Relaxed structures: ZrMo2O8

Shear strain was applied to ZrMo2O8 between [100] and [010]. The strain is the decrease of the right angle between them, in hundredths of a radian. Only the atoms relaxed in the strained cells.

ZrMo2O8 (C2/m), relaxed in r2SCAN+D3(BJ) (doubtful: two programs disagree under rVV10):
{"group": "C2/m", "cell": {"a": 9.809, "b": 6.001, "c": 5.494, "beta": 94.13}, "sites": [["Mo", "4i", 0.1571, 0.5, 0.6876], ["O", "4i", 0.1179, 0.5, 0.3792], ["O", "4i", 0.161, 0, 0.2729], ["O", "8j", 0.104, 0.2458, 0.8235], ["Zr", "2a", 0, 0, 0]]}

ZrMo2O8 (C2/m), relaxed in HSE06+D3(BJ):
{"group": "C2/m", "cell": {"a": 9.958, "b": 5.927, "c": 5.594, "beta": 92.31}, "sites": [["Mo", "4i", 0.1649, 0.5, 0.6949], ["O", "4i", 0.1359, 0.5, 0.3961], ["O", "4i", 0.1585, 0, 0.2531], ["O", "8j", 0.0996, 0.2492, 0.8191], ["Zr", "2a", 0, 0, 0]]}

ZrMo2O8 (C2/m), +1.12% shear strain between [100] and [010], relaxed in r2SCAN+D3(BJ):
{"group": "P-1", "cell": {"a": 5.488, "b": 5.722, "c": 5.78, "alpha": 62.89, "beta": 86.51, "gamma": 86.52}, "sites": [["Mo", "2i", 0.3125, 0.6601, 0.6546], ["O", "2i", 0.1741, 0.3527, 0.8545], ["O", "2i", 0.1788, 0.862, 0.3473], ["O", "2i", 0.2732, 0.8416, 0.8367], ["O", "2i", 0.3789, 0.3821, 0.3819], ["Zr", "1a", 0, 0, 0]]}

ZrMo2O8 (C2/m), +1.12% shear strain between [100] and [010], relaxed in rVV10:
{"group": "P-1", "cell": {"a": 5.538, "b": 5.814, "c": 5.871, "alpha": 62.34, "beta": 87.32, "gamma": 87.33}, "sites": [["Mo", "2i", 0.312, 0.6646, 0.6593], ["O", "2i", 0.1765, 0.3525, 0.8536], ["O", "2i", 0.1804, 0.8601, 0.3478], ["O", "2i", 0.2706, 0.8445, 0.84], ["O", "2i", 0.3795, 0.3748, 0.3751], ["Zr", "1a", 0, 0, 0]]}

ZrMo2O8 (C2/m), +1.12% shear strain between [100] and [010], relaxed in r2SCAN+rVV10:
{"group": "P-1", "cell": {"a": 5.38, "b": 5.686, "c": 5.744, "alpha": 63.61, "beta": 86.3, "gamma": 86.31}, "sites": [["Mo", "2i", 0.3171, 0.6575, 0.6523], ["O", "2i", 0.1733, 0.3544, 0.8592], ["O", "2i", 0.1779, 0.8658, 0.3491], ["O", "2i", 0.2841, 0.8416, 0.8361], ["O", "2i", 0.3675, 0.3885, 0.388], ["Zr", "1a", 0, 0, 0]]}

ZrMo2O8 (C2/m), +1.12% shear strain between [100] and [010], relaxed in HSE06+D3(BJ):
{"group": "P-1", "cell": {"a": 5.606, "b": 5.769, "c": 5.826, "alpha": 61.45, "beta": 88.14, "gamma": 88.15}, "sites": [["Mo", "2i", 0.3045, 0.6681, 0.6629], ["O", "2i", 0.1795, 0.351, 0.8474], ["O", "2i", 0.182, 0.8532, 0.347], ["O", "2i", 0.2521, 0.8436, 0.84], ["O", "2i", 0.3974, 0.3621, 0.3639], ["Zr", "1a", 0, 0, 0]]}

ZrMo2O8 (C2/m), +2.25% shear strain between [100] and [010], relaxed in r2SCAN+D3(BJ):
{"group": "P-1", "cell": {"a": 5.488, "b": 5.693, "c": 5.809, "alpha": 62.89, "beta": 86.51, "gamma": 86.52}, "sites": [["Mo", "2i", 0.3123, 0.6628, 0.6519], ["O", "2i", 0.1716, 0.3555, 0.8507], ["O", "2i", 0.181, 0.8658, 0.3446], ["O", "2i", 0.2731, 0.8441, 0.8342], ["O", "2i", 0.3791, 0.3823, 0.3818], ["Zr", "1a", 0, 0, 0]]}

ZrMo2O8 (C2/m), +2.25% shear strain between [100] and [010], relaxed in rVV10:
{"group": "P-1", "cell": {"a": 5.538, "b": 5.784, "c": 5.901, "alpha": 62.34, "beta": 87.32, "gamma": 87.34}, "sites": [["Mo", "2i", 0.3119, 0.6673, 0.6567], ["O", "2i", 0.1743, 0.3551, 0.8503], ["O", "2i", 0.1822, 0.8634, 0.3454], ["O", "2i", 0.2706, 0.8468, 0.8378], ["O", "2i", 0.3797, 0.3747, 0.3752], ["Zr", "1a", 0, 0, 0]]}

ZrMo2O8 (C2/m), +2.25% shear strain between [100] and [010], relaxed in r2SCAN+rVV10:
{"group": "P-1", "cell": {"a": 5.38, "b": 5.657, "c": 5.773, "alpha": 63.61, "beta": 86.3, "gamma": 86.31}, "sites": [["Mo", "2i", 0.317, 0.6601, 0.6497], ["O", "2i", 0.1709, 0.357, 0.8558], ["O", "2i", 0.1799, 0.8692, 0.3466], ["O", "2i", 0.2839, 0.8442, 0.8335], ["O", "2i", 0.3677, 0.3886, 0.3879], ["Zr", "1a", 0, 0, 0]]}

ZrMo2O8 (C2/m), +2.25% shear strain between [100] and [010], relaxed in HSE06+D3(BJ):
{"group": "P-1", "cell": {"a": 5.606, "b": 5.741, "c": 5.855, "alpha": 61.44, "beta": 88.13, "gamma": 88.16}, "sites": [["Mo", "2i", 0.3044, 0.6709, 0.6603], ["O", "2i", 0.178, 0.353, 0.8446], ["O", "2i", 0.1831, 0.8561, 0.3451], ["O", "2i", 0.2522, 0.8455, 0.8383], ["O", "2i", 0.3975, 0.3612, 0.3648], ["Zr", "1a", 0, 0, 0]]}

ZrMo2O8 (C2/m), +3.38% shear strain between [100] and [010], relaxed in r2SCAN+D3(BJ) (doubtful: two programs disagree under rVV10):
{"group": "P-1", "cell": {"a": 5.488, "b": 5.664, "c": 5.838, "alpha": 62.88, "beta": 86.5, "gamma": 86.53}, "sites": [["Mo", "2i", 0.3121, 0.6656, 0.6492], ["O", "2i", 0.169, 0.3583, 0.8469], ["O", "2i", 0.183, 0.8695, 0.342], ["O", "2i", 0.273, 0.8466, 0.8318], ["O", "2i", 0.3794, 0.3823, 0.3818], ["Zr", "1a", 0, 0, 0]]}

ZrMo2O8 (C2/m), +3.38% shear strain between [100] and [010], relaxed in rVV10 (doubtful: two programs disagree under rVV10):
{"group": "P-1", "cell": {"a": 5.538, "b": 5.755, "c": 5.93, "alpha": 62.33, "beta": 87.31, "gamma": 87.34}, "sites": [["Mo", "2i", 0.3116, 0.67, 0.6542], ["O", "2i", 0.1721, 0.3576, 0.8472], ["O", "2i", 0.1837, 0.8667, 0.3433], ["O", "2i", 0.2707, 0.8492, 0.8358], ["O", "2i", 0.3801, 0.3745, 0.3755], ["Zr", "1a", 0, 0, 0]]}

ZrMo2O8 (C2/m), +3.38% shear strain between [100] and [010], relaxed in r2SCAN+rVV10:
{"group": "P-1", "cell": {"a": 5.38, "b": 5.629, "c": 5.802, "alpha": 63.6, "beta": 86.3, "gamma": 86.32}, "sites": [["Mo", "2i", 0.3168, 0.6627, 0.6472], ["O", "2i", 0.1687, 0.3595, 0.8521], ["O", "2i", 0.1816, 0.8729, 0.3443], ["O", "2i", 0.284, 0.8463, 0.8315], ["O", "2i", 0.3679, 0.3885, 0.3881], ["Zr", "1a", 0, 0, 0]]}

ZrMo2O8 (C2/m), +3.38% shear strain between [100] and [010], relaxed in HSE06+D3(BJ):
{"group": "P-1", "cell": {"a": 5.606, "b": 5.712, "c": 5.884, "alpha": 61.43, "beta": 88.13, "gamma": 88.16}, "sites": [["Mo", "2i", 0.3041, 0.6737, 0.6578], ["O", "2i", 0.1759, 0.3555, 0.8417], ["O", "2i", 0.1841, 0.8596, 0.3432], ["O", "2i", 0.2523, 0.8476, 0.8365], ["O", "2i", 0.3979, 0.3607, 0.3657], ["Zr", "1a", 0, 0, 0]]}
